Relaxed structures from a DFT study of interstitial Cl in BN (P63/mmc)

They can include metastable forms and reference structures, such as a clean host or a free molecule. Learned potentials proposed many of the starting structures, and made any amorphous part.

A periodic cell (B48ClN48, charge +1), relaxed in r2SCAN+rVV10 with forces of up to 0.16 eV/Å left:
97
Lattice="3.7508 -6.4965 6.5286 -7.5016 0 6.5286 -5.001 -8.662 0" pbc="T T T"
B -4.998 -7.216 1.082
N -3.742 -7.951 1.182
B -3.751 -5.055 1.376
N 0 -1.447 1.43
B -1.252 -0.732 1.362
N -2.507 -5.785 1.461
N -3.75 -3.619 1.524
N -2.496 -1.448 1.511
B -1.258 -5.06 1.601
N -1.252 -3.616 1.594
B -2.5 -2.894 1.552
B -0.003 -2.89 1.579
Cl -5.026 -7.279 3.473
N 1.245 -5.029 4.809
B -3.754 -12.249 4.876
N -2.502 -11.528 4.85
N -1.247 -9.37 4.949
N 0.002 -7.2 4.898
B 0.001 -5.756 4.895
B -5.001 -1.424 4.899
N -5.005 -11.528 4.991
B -2.491 -10.098 5.005
N -8.752 -9.363 4.986
B -8.769 -7.922 5.003
B -1.231 -7.93 5.021
N -1.254 -5.038 4.989
B -6.254 -3.581 5.001
B -1.254 -3.593 5.002
N -5.001 -2.869 4.974
N -2.502 -2.869 5.036
B -7.514 -10.095 5.091
B -7.515 -5.752 5.108
B -2.49 -5.754 5.145
B -3.751 -3.58 5.063
B -5.001 -10.102 5.172
N -3.739 -9.384 5.229
N -7.523 -7.199 5.208
N -2.477 -7.203 5.216
N -6.259 -5.025 5.179
N -3.746 -5.026 5.204
N -6.261 -9.383 5.268
B -6.332 -7.966 5.346
B -3.669 -7.967 5.335
N -5.002 -7.209 5.315
B -5.003 -5.678 5.299
N -2.506 -14.445 7.707
N -1.25 -12.261 7.699
B -3.753 -13.722 7.92
B -2.496 -11.554 7.933
B -11.249 -9.393 7.913
B -10.002 -7.227 7.937
N -3.744 -12.282 8.006
N -10.009 -10.11 8.097
N -2.496 -10.121 8.119
B -1.246 -9.394 8.119
N -8.763 -7.947 8.129
B 0.005 -7.226 8.101
N 0.008 -5.781 8.081
N -6.247 -12.281 8.212
B -7.501 -11.558 8.242
B -4.995 -11.563 8.166
N -7.507 -10.113 8.243
N -4.998 -10.119 8.239
B -8.758 -9.391 8.161
B -3.745 -9.402 8.214
N -3.749 -7.951 8.237
N -1.244 -7.95 8.184
B -7.513 -7.225 8.219
B -2.492 -7.227 8.232
N -7.51 -5.782 8.22
N -5.004 -5.784 8.248
N -2.497 -5.783 8.241
B -6.259 -5.056 8.241
B -1.244 -5.061 8.186
N -6.257 -3.613 8.196
N -3.753 -3.614 8.243
B -5.005 -2.892 8.188
B -6.253 -9.399 8.26
N -6.257 -7.95 8.251
B -5.003 -7.228 8.278
B -3.748 -5.057 8.257
B -7.499 -14.422 11.307
N -8.751 -13.697 11.277
B -8.752 -12.252 11.314
N -7.499 -11.531 11.326
B -3.75 -7.922 11.33
N -5 -7.198 11.297
N -2.497 -7.204 11.322
B -5.005 -5.754 11.294
N -6.25 -13.695 11.372
B -6.249 -12.251 11.375
B -7.496 -10.09 11.379
B -4.998 -10.085 11.401
N -6.248 -9.365 11.364
N -3.746 -9.366 11.405
B -6.248 -7.921 11.357
N -4.995 -11.531 11.455

A periodic cell (B100ClN100, net moment 1 μB), relaxed in r2SCAN+rVV10:
201
Lattice="12.5026 0 0 6.2513 10.8276 0 0 0 13.0573" pbc="T T T"
N 1.257 0.723 1.523
N 3.762 0.723 1.522
B 2.509 1.444 1.507
B 5.012 1.445 1.53
B 12.51 1.446 1.544
N 2.509 2.89 1.479
N 5.014 2.89 1.512
N 12.509 2.89 1.526
B 3.761 3.613 1.5
B 13.759 3.612 1.505
N 3.761 5.059 1.51
N 13.762 5.058 1.523
B 15.012 5.781 1.528
N 6.262 0.724 1.576
N 8.761 0.725 1.619
N 11.26 0.725 1.585
B 7.511 1.447 1.595
B 10.011 1.447 1.605
N 7.513 2.891 1.588
N 10.01 2.89 1.609
B 6.263 3.612 1.552
B 8.761 3.613 1.612
B 11.26 3.612 1.579
N 6.262 5.056 1.577
N 8.761 5.056 1.631
N 11.262 5.056 1.596
B 5.012 5.78 1.555
B 7.512 5.779 1.614
B 10.011 5.778 1.623
B 12.511 5.779 1.577
N 5.011 7.223 1.588
N 7.511 7.222 1.621
N 10.012 7.221 1.632
N 12.513 7.223 1.605
N 15.012 7.224 1.569
B 6.261 7.944 1.605
B 8.762 7.943 1.62
B 11.262 7.943 1.616
B 13.762 7.944 1.598
B 16.262 7.944 1.59
N 6.26 9.387 1.596
N 8.762 9.386 1.59
N 11.263 9.386 1.598
N 13.763 9.387 1.619
N 16.262 9.387 1.612
B 7.511 10.108 1.569
B 10.012 10.108 1.57
B 12.512 10.108 1.599
B 15.012 10.109 1.617
B 17.513 10.109 1.6
N 3.758 3.616 4.221
N 2.483 1.421 4.407
B 2.474 2.875 4.356
N 13.721 3.61 4.412
B 5.005 2.879 4.484
B 3.744 5.065 4.479
B 1.242 0.716 4.629
B 3.734 0.715 4.576
N 4.991 1.44 4.588
B 12.491 2.888 4.641
B 13.736 5.047 4.582
N 14.992 5.772 4.584
N 12.495 1.442 4.711
N 6.237 3.604 4.686
B 6.239 5.049 4.74
N 4.987 5.77 4.675
B 6.236 0.722 4.78
B 11.247 0.722 4.84
B 7.488 2.884 4.82
N 11.244 3.606 4.807
B 11.244 5.049 4.839
N 12.496 5.768 4.781
B 4.99 7.213 4.804
B 14.993 7.21 4.771
N 16.243 7.934 4.833
B 8.742 9.383 4.818
N 7.492 10.104 4.784
N 9.991 10.107 4.769
B 8.741 0.72 4.898
N 7.487 1.442 4.85
N 9.994 1.441 4.89
B 9.993 2.886 4.876
N 8.738 3.605 4.893
B 8.74 5.049 4.896
N 7.485 5.769 4.872
N 9.992 5.77 4.915
B 7.489 7.215 4.888
B 9.992 7.216 4.91
B 12.494 7.213 4.859
N 6.239 7.936 4.876
N 8.74 7.938 4.899
N 11.243 7.938 4.904
N 13.745 7.934 4.863
B 6.242 9.382 4.853
B 11.241 9.384 4.855
B 13.742 9.38 4.894
B 16.244 9.38 4.886
N 12.49 10.106 4.868
N 14.993 10.103 4.91
N 17.495 10.104 4.873
Cl 3.155 3.266 6.525
N 8.762 0.726 8.143
N 10.013 7.221 8.147
B 15.014 10.108 8.148
N 11.269 0.728 8.182
B 7.51 1.448 8.222
B 10.014 1.447 8.16
N 10.016 2.891 8.163
B 8.761 3.611 8.183
B 11.267 3.613 8.233
N 8.761 5.055 8.169
N 11.268 5.055 8.205
B 7.507 5.774 8.222
B 10.013 5.777 8.159
N 7.511 7.221 8.187
N 12.515 7.218 8.188
B 6.261 7.942 8.206
B 8.762 7.944 8.172
B 11.264 7.944 8.163
B 13.765 7.94 8.203
B 16.264 7.942 8.242
N 6.264 9.388 8.18
N 8.763 9.391 8.223
N 11.261 9.391 8.194
N 13.763 9.386 8.154
N 16.265 9.386 8.159
B 7.513 10.111 8.249
B 12.512 10.112 8.2
B 17.516 10.109 8.168
N 6.258 0.728 8.28
B 12.515 1.448 8.31
N 7.51 2.891 8.255
B 12.519 5.775 8.274
N 5.011 7.22 8.279
N 15.015 7.217 8.291
B 10.013 10.115 8.284
N 1.265 0.727 8.374
N 12.518 2.893 8.363
B 6.263 3.608 8.426
N 6.259 5.054 8.354
B 5.01 5.78 8.437
N 3.763 0.725 8.469
B 5.019 1.45 8.479
N 13.764 5.056 8.465
B 15.02 5.782 8.485
B 2.508 1.433 8.571
B 13.75 3.616 8.565
N 5.034 2.886 8.657
B 3.777 3.621 8.704
N 3.769 5.077 8.662
N 2.493 2.88 8.825
B 8.743 0.719 11.435
B 11.242 0.718 11.443
N 9.993 1.441 11.427
B 9.993 2.884 11.446
N 9.993 5.772 11.438
B 9.993 7.216 11.439
N 8.743 7.937 11.445
N 11.243 7.937 11.437
B 13.744 9.382 11.441
B 16.244 9.381 11.438
N 14.994 10.103 11.425
N 17.494 10.102 11.437
B 1.24 0.717 11.501
B 3.743 0.716 11.529
B 6.243 0.718 11.482
N 2.491 1.438 11.546
N 4.993 1.439 11.536
N 7.493 1.44 11.463
N 12.492 1.44 11.479
B 7.494 2.885 11.481
B 12.491 2.885 11.503
N 6.246 3.607 11.535
N 8.744 3.606 11.45
N 11.242 3.606 11.469
N 13.741 3.607 11.544
B 8.743 5.05 11.453
B 11.243 5.05 11.461
B 6.244 5.05 11.516
B 13.742 5.052 11.526
N 4.995 5.774 11.538
N 7.495 5.772 11.474
N 12.492 5.773 11.479
N 14.993 5.774 11.536
B 4.992 7.216 11.491
B 7.493 7.215 11.459
B 12.493 7.216 11.458
B 14.993 7.216 11.488
N 6.243 7.937 11.463
N 13.742 7.939 11.459
N 16.244 7.938 11.468
B 6.242 9.38 11.453
B 8.743 9.38 11.467
B 11.243 9.38 11.458
N 7.492 10.101 11.468
N 9.994 10.1 11.488
N 12.493 10.102 11.453
B 2.491 2.884 11.557
B 4.995 2.884 11.554
N 3.743 3.607 11.58
B 3.743 5.052 11.552

A periodic cell (B48ClN48, net moment 1 μB), relaxed in HSE06:
97
Lattice="3.7508 -6.4965 6.5286 -7.5016 0 6.5286 -5.001 -8.662 0" pbc="T T T"
B -2.495 -7.211 1.707
N -2.492 -5.765 1.699
B -3.74 -5.043 1.741
B -1.242 -5.037 1.694
N -4.989 -5.769 1.779
N -3.736 -3.598 1.768
N -1.237 -3.597 1.845
B -3.734 -9.38 1.917
N -3.742 -7.934 1.858
B -4.992 -7.207 1.939
B -2.491 -2.879 1.93
B 0.018 -2.877 1.901
N -6.239 -7.91 2.142
N -2.509 -1.446 2.141
N 0.036 -1.448 2.138
B -1.236 -0.714 2.138
N 0.005 -7.208 4.596
N 1.26 -5.038 4.631
B 0.01 -5.765 4.695
B -3.739 -12.265 4.824
N -2.487 -11.544 4.839
N -1.234 -9.373 4.813
B -1.237 -7.93 4.779
B -6.241 -3.601 4.787
B -4.991 -1.433 4.828
B -2.483 -10.099 4.899
B -8.747 -7.928 4.949
N -2.484 -7.21 4.91
B -7.494 -5.763 4.909
B -2.486 -5.767 4.921
N -6.243 -5.041 4.902
N -1.232 -5.049 4.88
N -4.993 -2.876 4.867
N -4.984 -11.547 4.971
B -7.495 -10.098 5.015
B -4.985 -10.1 5.011
N -8.749 -9.372 4.972
N -6.24 -9.377 5.048
N -3.731 -9.377 4.992
B -6.241 -7.93 5.024
B -3.735 -7.932 4.984
N -7.495 -7.206 4.999
N -4.987 -7.207 5.014
B -4.99 -5.763 4.965
N -3.737 -5.043 4.956
B -3.741 -3.599 4.953
B -1.235 -3.605 4.962
N -2.488 -2.882 5.008
Cl 2.497 -7.264 6.442
N -6.245 -7.93 8.03
N -3.732 -7.931 8.033
B -4.988 -7.208 8.021
N -4.989 -5.76 8.033
N -6.234 -12.267 8.136
B -7.486 -11.542 8.1
N -7.492 -10.098 8.087
N -4.986 -10.1 8.071
N -2.483 -10.1 8.139
B -8.744 -9.375 8.147
B -6.239 -9.377 8.053
B -3.733 -9.378 8.072
N -8.747 -7.931 8.135
B -7.498 -7.204 8.076
B -2.477 -7.212 8.104
N -7.494 -5.757 8.111
N -2.48 -5.767 8.094
B -6.242 -5.036 8.108
B -3.733 -5.042 8.065
N -3.739 -3.598 8.099
B -4.983 -11.545 8.15
B -2.485 -11.543 8.239
B -1.234 -9.376 8.218
N -1.228 -7.932 8.22
B -1.227 -5.049 8.185
N -6.243 -3.595 8.22
B -4.99 -2.877 8.189
N -3.735 -12.266 8.264
N -9.993 -10.097 8.252
B -3.732 -13.703 8.443
B 0.013 -7.214 8.425
N 0.019 -5.769 8.353
N -4.989 -7.205 10.729
B -6.26 -7.941 10.988
B -3.719 -7.941 11.008
B -4.99 -5.742 11.013
N -8.739 -13.7 11.134
N -6.244 -9.38 11.091
N -3.733 -9.381 11.117
B -7.49 -14.427 11.215
B -4.989 -10.098 11.172
N -2.482 -7.21 11.155
B -8.74 -12.26 11.281
B -6.24 -12.261 11.35
N -7.489 -11.54 11.317
N -4.991 -11.533 11.346
B -7.49 -10.097 11.255
N -6.248 -13.706 11.38

A periodic cell (B48ClN48, net moment 1 μB), relaxed in DD-RSH-CAM:
97
Lattice="3.7508 -6.4965 6.5286 -7.5016 0 6.5286 -5.001 -8.662 0" pbc="T T T"
B -2.497 -7.211 1.714
N -2.488 -5.765 1.71
B -3.738 -5.045 1.748
B -1.24 -5.034 1.704
N -4.989 -5.768 1.784
N -3.736 -3.601 1.776
N -1.238 -3.593 1.848
B -3.738 -9.381 1.912
N -3.743 -7.935 1.856
B -4.992 -7.207 1.934
B -2.493 -2.876 1.93
B 0.018 -2.876 1.901
N -6.239 -7.91 2.138
N -2.506 -1.445 2.141
N 0.033 -1.448 2.135
B -1.236 -0.712 2.125
N 0.006 -7.209 4.605
N 1.261 -5.04 4.635
B 0.011 -5.766 4.699
B -3.737 -12.265 4.817
N -2.487 -11.541 4.829
N -1.236 -9.375 4.806
B -1.236 -7.931 4.78
B -6.241 -3.598 4.79
B -4.994 -1.433 4.824
B -2.488 -10.096 4.886
B -8.746 -7.931 4.931
N -2.481 -7.21 4.902
B -7.492 -5.762 4.898
B -2.485 -5.767 4.912
N -6.241 -5.039 4.895
N -3.737 -5.044 4.949
N -1.231 -5.048 4.871
B -3.74 -3.6 4.942
B -1.236 -3.604 4.946
N -4.991 -2.877 4.862
N -4.984 -11.549 4.952
B -7.493 -10.097 4.996
B -4.986 -10.102 4.992
N -8.749 -9.375 4.954
N -6.239 -9.376 5.026
N -3.736 -9.375 4.976
B -6.242 -7.929 5.006
B -3.734 -7.93 4.969
N -7.496 -7.205 4.981
N -4.987 -7.208 5.002
B -4.99 -5.764 4.954
N -2.488 -2.881 4.991
Cl 2.492 -7.263 6.412
N -6.242 -7.93 8.042
N -3.732 -7.932 8.05
B -4.987 -7.207 8.039
N -4.99 -5.759 8.05
N -6.234 -12.267 8.143
B -7.487 -11.542 8.111
N -7.493 -10.098 8.096
N -4.987 -10.1 8.083
B -6.24 -9.377 8.066
B -3.734 -9.378 8.09
N -8.747 -7.93 8.147
B -7.496 -7.207 8.093
B -2.478 -7.211 8.121
N -7.494 -5.76 8.128
N -2.479 -5.767 8.111
B -6.244 -5.036 8.124
B -3.733 -5.043 8.082
N -3.739 -3.6 8.111
B -4.983 -11.544 8.158
B -2.485 -11.542 8.246
N -2.483 -10.099 8.156
B -8.745 -9.375 8.156
B -1.233 -9.376 8.231
N -1.23 -7.932 8.234
B -1.225 -5.049 8.193
N -6.242 -3.595 8.23
B -4.989 -2.876 8.196
N -3.735 -12.266 8.266
N -9.994 -10.096 8.254
B -3.731 -13.704 8.438
B 0.015 -7.216 8.427
N 0.02 -5.771 8.354
N -4.988 -7.205 10.716
B -6.261 -7.942 10.991
B -3.717 -7.942 11.009
B -4.99 -5.74 11.011
N -8.739 -13.702 11.14
N -6.242 -9.379 11.1
N -3.735 -9.38 11.128
B -7.488 -14.425 11.216
B -4.989 -10.1 11.179
N -2.484 -7.208 11.161
B -8.741 -12.262 11.278
B -6.243 -12.26 11.34
N -7.492 -11.538 11.308
N -4.991 -11.537 11.337
B -7.489 -10.095 11.255
N -6.245 -13.705 11.367

A periodic cell (B48ClN48, charge +1), relaxed in HSE06:
97
Lattice="3.7508 -6.4965 6.5286 -7.5016 0 6.5286 -5.001 -8.662 0" pbc="T T T"
B -3.748 -9.399 1.547
N -3.75 -7.951 1.549
N -6.254 -7.95 1.591
B -5.004 -7.226 1.565
B -2.499 -7.227 1.553
N -5.001 -5.78 1.603
N -2.501 -5.783 1.588
B -3.752 -5.057 1.623
B -1.248 -5.062 1.606
N -1.249 -3.621 1.611
B 0.001 -2.898 1.593
N 0 -1.455 1.555
B -1.25 -0.732 1.607
N -3.751 -3.614 1.718
B -2.497 -2.896 1.677
N -2.497 -1.453 1.707
B -3.826 -7.987 4.431
N -3.775 -9.421 4.468
N -5.043 -7.225 4.487
N -2.531 -7.243 4.617
B -5.023 -10.129 4.661
B -2.52 -10.128 4.656
N -1.262 -9.403 4.713
B -6.279 -7.952 4.695
B -1.228 -7.979 4.687
B -5.025 -5.787 4.686
B -2.518 -5.747 4.683
N -3.767 -5.063 4.729
B -3.765 -12.284 4.841
N -5.015 -11.565 4.789
N -2.516 -11.558 4.822
N -6.263 -9.396 4.751
N -0.015 -7.236 4.819
B -0.012 -5.787 4.842
N -1.267 -5.068 4.789
B -1.264 -3.617 4.827
B -7.509 -10.117 4.889
N -7.512 -7.229 4.871
B -7.512 -5.786 4.901
N -6.258 -5.067 4.859
N 1.232 -5.067 4.912
B -3.764 -3.617 4.875
N -2.511 -2.902 4.881
N -8.755 -9.395 4.985
B -8.759 -7.951 4.97
B -6.257 -3.624 4.955
N -5.008 -2.901 4.973
B -5.004 -1.455 5.011
Cl -3.113 -7.578 6.543
N -9.994 -10.119 8.098
B -8.745 -9.395 8.128
N -8.747 -7.949 8.126
B -3.749 -13.725 8.214
N -3.747 -12.278 8.222
B -2.495 -11.561 8.228
N -7.491 -10.113 8.19
B -7.5 -7.224 8.186
N -7.496 -5.784 8.176
B -6.25 -5.056 8.236
N -6.247 -3.62 8.164
B -4.995 -2.9 8.17
N -6.243 -12.276 8.311
B -7.493 -11.558 8.259
B -4.993 -11.56 8.274
N -4.989 -10.109 8.31
B -6.246 -9.392 8.259
N -6.241 -7.944 8.283
N -3.743 -3.619 8.278
N -2.49 -10.114 8.37
B -3.739 -9.427 8.418
B -1.234 -9.389 8.418
B -5.026 -7.201 8.417
B 0.02 -7.226 8.409
N -4.995 -5.776 8.386
N 0.005 -5.783 8.353
B -1.236 -5.05 8.441
N -3.727 -7.935 8.494
B -3.739 -5.048 8.452
N -1.216 -7.951 8.618
N -2.485 -5.756 8.634
B -2.436 -7.192 8.674
B -7.51 -10.123 11.395
B -6.258 -7.956 11.447
N -8.765 -13.721 11.534
N -6.257 -13.723 11.55
B -8.766 -12.279 11.46
B -6.26 -12.281 11.512
N -7.513 -11.56 11.468
N -5.009 -11.559 11.496
B -5.01 -10.118 11.501
N -6.264 -9.396 11.459
N -3.757 -9.395 11.521
N -5.013 -7.229 11.508
B -5.013 -5.782 11.504
B -7.51 -14.442 11.557
B -3.759 -7.951 11.551
N -2.508 -7.228 11.556

A periodic cell (B48ClN48, atomic moments summing to 0.8 μB), relaxed in HSE06:
97
Lattice="3.7508 -6.4965 6.5286 -7.5016 0 6.5286 -5.001 -8.662 0" pbc="T T T"
B -2.495 -7.211 1.707
N -2.492 -5.765 1.701
B -3.74 -5.043 1.743
B -1.242 -5.037 1.694
N -4.989 -5.768 1.782
N -3.736 -3.598 1.771
N -1.237 -3.596 1.848
B -3.734 -9.38 1.921
N -3.742 -7.934 1.86
B -4.992 -7.206 1.943
B -2.491 -2.879 1.934
B 0.018 -2.877 1.904
N -6.239 -7.91 2.147
N -2.509 -1.446 2.145
N 0.036 -1.448 2.142
B -1.237 -0.714 2.143
N 0.005 -7.208 4.594
N 1.26 -5.038 4.63
B 0.01 -5.765 4.694
B -3.739 -12.265 4.825
N -2.487 -11.544 4.838
N -1.234 -9.373 4.81
B -1.237 -7.93 4.778
B -6.241 -3.601 4.786
B -4.992 -1.433 4.829
B -2.483 -10.099 4.899
N -2.483 -7.211 4.911
B -7.494 -5.763 4.91
B -2.485 -5.767 4.923
N -6.243 -5.041 4.903
N -1.232 -5.049 4.881
N -4.993 -2.876 4.867
N -4.984 -11.547 4.976
B -7.495 -10.098 5.021
B -4.985 -10.1 5.016
N -8.75 -9.373 4.978
N -3.731 -9.377 4.996
B -8.747 -7.928 4.953
B -6.241 -7.93 5.029
B -3.735 -7.932 4.987
N -7.496 -7.206 5.004
N -4.987 -7.207 5.018
B -4.99 -5.763 4.967
N -3.737 -5.043 4.959
B -3.741 -3.599 4.956
B -1.235 -3.605 4.966
N -2.488 -2.882 5.013
N -6.241 -9.377 5.053
Cl 2.498 -7.265 6.442
B -6.239 -9.377 8.048
N -6.245 -7.93 8.025
N -3.731 -7.931 8.027
B -4.988 -7.208 8.015
N -4.989 -5.76 8.027
N -6.234 -12.267 8.134
B -7.486 -11.542 8.097
B -4.983 -11.545 8.148
N -7.492 -10.098 8.084
N -4.986 -10.1 8.066
N -2.483 -10.101 8.136
B -8.745 -9.375 8.146
B -3.733 -9.378 8.067
N -8.748 -7.931 8.132
B -7.498 -7.204 8.072
B -2.477 -7.212 8.1
N -7.495 -5.757 8.107
N -2.48 -5.767 8.089
B -6.242 -5.036 8.105
B -3.733 -5.041 8.06
N -3.739 -3.598 8.096
B -2.485 -11.543 8.24
B -1.234 -9.376 8.218
N -1.228 -7.932 8.221
B -1.227 -5.049 8.183
N -6.243 -3.595 8.221
B -4.99 -2.877 8.189
N -3.735 -12.266 8.265
N -9.993 -10.097 8.254
B -3.733 -13.703 8.447
B 0.013 -7.215 8.428
N 0.019 -5.769 8.355
N -4.988 -7.204 10.727
B -6.26 -7.94 10.982
B -3.719 -7.941 11.003
B -4.99 -5.742 11.01
N -8.739 -13.7 11.132
N -6.244 -9.38 11.086
N -3.733 -9.381 11.113
B -7.49 -14.427 11.213
B -4.989 -10.098 11.167
N -2.482 -7.21 11.154
B -8.74 -12.26 11.278
B -6.24 -12.261 11.348
N -7.489 -11.539 11.313
N -4.991 -11.533 11.343
B -7.49 -10.097 11.251
N -6.248 -13.706 11.381

A periodic cell (B48ClN48, charge -1), relaxed in HSE06:
97
Lattice="3.7508 -6.4965 6.5286 -7.5016 0 6.5286 -5.001 -8.662 0" pbc="T T T"
B -2.501 -7.214 1.718
N -2.489 -5.766 1.714
B -1.24 -5.029 1.703
N -4.989 -5.764 1.802
B -3.74 -5.045 1.76
N -3.742 -3.604 1.788
B -3.739 -9.392 1.946
N -3.742 -7.936 1.879
N -1.238 -3.594 1.863
B 0.026 -2.871 1.926
B -1.24 -0.715 1.924
B -5.001 -7.207 1.97
B -2.5 -2.87 1.961
N -4.947 -10.123 2.182
N -6.241 -7.887 2.188
N -2.532 -1.459 2.192
N 0.015 -7.21 4.596
N 1.264 -5.047 4.624
B 0.016 -5.769 4.698
B -3.735 -12.276 4.821
N -2.485 -11.546 4.833
N -1.232 -9.373 4.812
B -1.226 -7.928 4.781
B -6.248 -3.593 4.788
B -5.002 -1.429 4.832
B -2.483 -10.1 4.895
N -2.478 -7.211 4.914
B -7.496 -5.762 4.911
B -2.482 -5.768 4.925
N -1.23 -5.051 4.887
N -6.245 -5.038 4.902
N -4.996 -2.875 4.868
N -4.981 -11.554 4.975
B -7.494 -10.098 5.001
B -4.987 -10.103 4.992
N -8.754 -9.374 4.982
N -6.24 -9.378 5.043
N -3.73 -9.378 4.99
B -8.749 -7.931 4.954
B -6.242 -7.933 5.005
B -3.733 -7.933 4.981
N -7.499 -7.205 5.002
N -4.986 -7.207 5.008
B -4.992 -5.764 4.963
N -3.737 -5.044 4.957
B -3.743 -3.598 4.955
B -1.234 -3.606 4.965
N -2.489 -2.885 5.013
Cl 2.502 -7.218 6.588
B -6.239 -9.374 8.03
N -6.245 -7.93 7.991
N -3.731 -7.935 7.993
B -4.987 -7.207 8.005
N -4.989 -5.758 7.994
B -3.733 -5.044 8.047
N -6.233 -12.266 8.139
B -7.485 -11.544 8.095
N -7.489 -10.099 8.079
N -4.986 -10.099 8.056
N -2.483 -10.1 8.131
B -8.742 -9.376 8.148
B -3.732 -9.378 8.051
N -8.748 -7.931 8.132
B -7.497 -7.205 8.059
B -2.48 -7.213 8.092
N -7.495 -5.759 8.102
N -2.479 -5.767 8.085
B -6.241 -5.036 8.096
N -3.737 -3.6 8.091
B -4.981 -11.543 8.154
B -1.234 -9.376 8.225
N -1.238 -7.934 8.231
B -1.222 -5.053 8.192
N -6.236 -3.6 8.23
B -4.988 -2.877 8.195
N -3.737 -12.259 8.285
B -2.486 -11.542 8.25
N -9.984 -10.098 8.27
N 0.017 -5.771 8.375
B -3.726 -13.702 8.475
B 0.013 -7.226 8.455
N -4.987 -7.205 10.639
B -6.227 -7.922 10.959
B -3.751 -7.922 10.977
B -4.989 -5.779 10.979
N -8.741 -13.707 11.123
N -6.239 -9.372 11.093
N -3.738 -9.373 11.117
B -7.494 -14.429 11.216
B -4.99 -10.093 11.177
N -2.493 -7.209 11.155
B -8.741 -12.27 11.275
N -7.491 -11.538 11.316
B -7.483 -10.091 11.256
N -6.249 -13.705 11.388
B -6.243 -12.26 11.355
N -4.993 -11.533 11.351

A periodic cell (B48ClN48, charge +1), relaxed in DD-RSH-CAM:
97
Lattice="3.7508 -6.4965 6.5286 -7.5016 0 6.5286 -5.001 -8.662 0" pbc="T T T"
B -3.747 -9.4 1.568
N -6.252 -7.951 1.61
N -3.749 -7.952 1.57
B -5.003 -7.228 1.588
B -2.5 -7.227 1.572
N -5.001 -5.782 1.62
N -2.5 -5.783 1.601
B -3.752 -5.059 1.636
B -1.248 -5.059 1.615
N -1.25 -3.619 1.62
B 0.001 -2.897 1.604
N 0.001 -1.455 1.571
B -1.25 -0.733 1.62
N -3.751 -3.616 1.72
B -2.498 -2.895 1.684
N -2.499 -1.453 1.709
N -3.774 -9.423 4.491
B -3.827 -7.99 4.45
N -5.042 -7.228 4.506
B -5.024 -10.13 4.668
B -2.518 -10.13 4.665
N -1.261 -9.404 4.726
B -6.28 -7.953 4.699
B -1.227 -7.98 4.697
N -2.533 -7.245 4.651
B -5.024 -5.788 4.687
B -2.519 -5.746 4.694
N -3.767 -5.062 4.736
B -3.765 -12.285 4.837
N -5.015 -11.566 4.793
N -2.515 -11.56 4.823
N -6.263 -9.396 4.754
N -0.015 -7.235 4.822
B -0.013 -5.787 4.837
N -1.269 -5.067 4.795
B -1.265 -3.615 4.825
B -7.511 -10.115 4.879
N -7.512 -7.228 4.867
B -7.511 -5.786 4.892
N -6.257 -5.067 4.854
N 1.231 -5.067 4.903
B -6.256 -3.623 4.94
B -3.764 -3.614 4.866
N -2.512 -2.9 4.873
N -8.756 -9.393 4.968
B -8.76 -7.949 4.957
N -5.009 -2.898 4.956
B -5.005 -1.453 4.989
Cl -3.119 -7.588 6.529
N -9.994 -10.119 8.115
B -8.745 -9.395 8.144
N -8.747 -7.948 8.139
B -3.747 -13.726 8.227
N -3.747 -12.28 8.231
B -2.495 -11.563 8.236
N -7.49 -10.111 8.201
B -7.501 -7.222 8.193
N -7.496 -5.782 8.18
B -6.25 -5.055 8.237
N -6.247 -3.618 8.171
B -4.994 -2.899 8.181
N -6.243 -12.275 8.312
B -7.493 -11.556 8.267
B -4.993 -11.56 8.279
N -4.99 -10.109 8.309
B -6.245 -9.39 8.265
N -6.242 -7.942 8.28
N 0.005 -5.781 8.35
N -3.741 -3.619 8.278
N -2.491 -10.116 8.363
B -3.739 -9.427 8.409
B -1.235 -9.392 8.415
B -5.025 -7.201 8.406
B 0.019 -7.224 8.406
N -4.996 -5.775 8.375
B -3.738 -5.05 8.434
B -1.236 -5.049 8.437
N -3.726 -7.935 8.466
N -1.217 -7.952 8.595
N -2.485 -5.758 8.613
B -2.436 -7.194 8.65
B -7.507 -10.123 11.394
B -6.257 -7.956 11.439
B -7.511 -14.441 11.538
N -8.766 -13.722 11.518
N -6.258 -13.722 11.535
B -8.764 -12.279 11.451
B -6.259 -12.28 11.5
N -7.512 -11.559 11.46
N -5.007 -11.559 11.484
B -5.007 -10.118 11.489
N -6.261 -9.396 11.452
N -3.756 -9.395 11.505
B -3.759 -7.951 11.533
N -5.013 -7.229 11.495
N -2.509 -7.227 11.539
B -5.014 -5.783 11.489
